Relaxed structures: Ge3Si3N8

A uniaxial stress strained Ge3Si3N8 along [001]. Positive strain is tensile. The atoms and the rest of the lattice relaxed, so that the only stress is the imposed one.

Ge3Si3N8 (C2), -1% uniaxial strain along [001], relaxed in PBEsol (VASP):
{"group": "C2", "cell": {"a": 9.337, "b": 6.66, "c": 6.512, "beta": 134.06}, "sites": [["Ge", "2a", 0, 0.8854, 0], ["Ge", "4c", 0.1198, 0.4975, 0.8707], ["N", "4c", 0.0361, 0.723, 0.2599], ["N", "4c", 0.0364, 0.269, 0.3195], ["N", "4c", 0.2156, 0.9672, 0.7372], ["N", "4c", 0.2246, 0.0405, 0.2016], ["Si", "2b", 0, 0.1165, 0.5], ["Si", "4c", 0.2487, 0.7518, 0.6194]]}

Ge3Si3N8 (C2), -2% uniaxial strain along [001], relaxed in PBEsol (VASP):
{"group": "C2", "cell": {"a": 9.308, "b": 6.682, "c": 6.446, "beta": 133.65}, "sites": [["Ge", "2a", 0, 0.8865, 0], ["Ge", "4c", 0.1189, 0.4976, 0.87], ["N", "4c", 0.036, 0.7226, 0.2602], ["N", "4c", 0.0363, 0.2694, 0.3187], ["N", "4c", 0.215, 0.9673, 0.7362], ["N", "4c", 0.2244, 0.0402, 0.2019], ["Si", "2b", 0, 0.116, 0.5], ["Si", "4c", 0.2485, 0.7518, 0.6192]]}

Ge3Si3N8 (C2), -3% uniaxial strain along [001], relaxed in PBEsol (VASP):
{"group": "C2", "cell": {"a": 9.279, "b": 6.703, "c": 6.38, "beta": 133.24}, "sites": [["Ge", "2a", 0, 0.8876, 0], ["Ge", "4c", 0.118, 0.4976, 0.8694], ["N", "4c", 0.0358, 0.7222, 0.2604], ["N", "4c", 0.0361, 0.2697, 0.3177], ["N", "4c", 0.2145, 0.9675, 0.7351], ["N", "4c", 0.2243, 0.0398, 0.2024], ["Si", "2b", 0, 0.1154, 0.5], ["Si", "4c", 0.2484, 0.7517, 0.619]]}

Ge3Si3N8 (C2), -3% uniaxial strain along [001], other dimensions held, relaxed in PBEsol (VASP):
{"group": "C2", "cell": {"a": 9.231, "b": 6.638, "c": 6.38, "beta": 133.61}, "sites": [["Ge", "2a", 0, 0.8872, 0], ["Ge", "4c", 0.1183, 0.4975, 0.8695], ["N", "4c", 0.0341, 0.7241, 0.2599], ["N", "4c", 0.0347, 0.2679, 0.3154], ["N", "4c", 0.2166, 0.9688, 0.7361], ["N", "4c", 0.2262, 0.0385, 0.2055], ["Si", "2b", 0, 0.1155, 0.5], ["Si", "4c", 0.2486, 0.7519, 0.6191]]}
